MgRhF6 (P-3)

This crystal was modelled from MgRhF6 (R-3) by rearranging the Mg and Rh atoms into a pattern of space group P-3. Under r2SCAN, the cell relaxed in another spin state than its last run found. The relaxed state has a net moment of 2.0 μB per cell, against 3.0, and lies 0.128 eV per cell higher. The last r2SCAN run on this cell left a force of 0.14 eV/Å, so it isn't at rest in the electronic state that this run found.

The geometry is from r2SCAN (VASP, 520 eV cutoff) under symmetry constraints. Single-point runs followed with mBEEF (VASP). Values from PBEsol (Quantum ESPRESSO) and the machine-learned potential SevenNet-0 follow a separate relaxation.

Computing times, on virtual CPUs of a shared AMD EPYC server
Method | k-points | One run
r2SCAN (VASP) | 7×7×2 | not given
r2SCAN (GPAW) | 7×7×2 | 81 min on 8 CPUs
PBEsol (Quantum ESPRESSO) | 7×7×2 | not given
mBEEF (VASP) | 7×7×2 | not given
HSE06 (VASP) | 4×4×1 | not given
SevenNet-0 | n/a | under 1 s on 1 CPU
One run is the wall time to compute the 24-atom cell from scratch, at fixed geometry with those k-points, plus any analysis of its bands, orbitals and charges, which differs between methods.

r2SCAN tends to overstate a metal's moments. r2SCAN often misses the gap of magnetic compounds like this one. mBEEF is a meta-GGA that was fitted to molecules, solids and adsorption together. The density of states is a broadened average over interpolated bands, and can be 20% or more from the value at the Fermi level itself. The spins were started parallel, and another order may lie lower.

{"space_group": "P-3 (No. 147)", "abc_angstrom": [4.942, 4.942, 13.589], "angles": [90, 90, 120], "sites": [["F", "6g", 0.3383, 0.0125, 0.4189], ["F", "6g", 0.6404, 0.0034, 0.256], ["F", "6g", 0.0068, 0.3157, 0.0885], ["Mg", "2d", 0.3333, 0.6667, 0.1507], ["Rh", "1b", 0, 0, 0.5], ["Rh", "2d", 0.6667, 0.3333, 0.332], ["Mg", "1a", 0, 0, 0]]}

Property | Method and value
Formation energy (eV/atom) | r2SCAN gives −2.355, SevenNet-0 gives −2.076
Spin moment per atom (μB) | r2SCAN gives 0.12, PBEsol gives 0.08, mBEEF gives 0.08
Volume per atom (Å³) | r2SCAN gives 11.97, SevenNet-0 gives 13.84
Bulk modulus (GPa) | SevenNet-0 gives 22
Density of states within 0.4 eV of E_F (states/eV per atom) | r2SCAN gives 0.50, PBEsol gives 0.94, mBEEF gives 0.74

It has no band gap in r2SCAN, and the states at the Fermi level are mainly F p and Rh d.

At 0 K, SevenNet-0 finds no imaginary vibration at the zone centre. In r2SCAN another ordering, of space group R-3, lies 173 meV/atom lower.